Relaxed structures: PbGeO2S2

In PbGeO2S2, every Pb atom was replaced by Si or Sn. Each began in the structure of PbGeO2S2, and the atoms and the lattice relaxed within its symmetry.

SnGeO2S2 (Cmmm), held on the lattice of PbGeO2S2, relaxed in PBE (VASP):
{"group": "Cmmm", "cell": {"a": 6.543, "b": 8.682, "c": 3.715}, "sites": [["Ge", "2c", 0, 0.5, 0.5], ["O", "4h", 0.1997, 0, 0.5], ["S", "4i", 0, 0.3136, 0], ["Sn", "2a", 0, 0, 0]]}
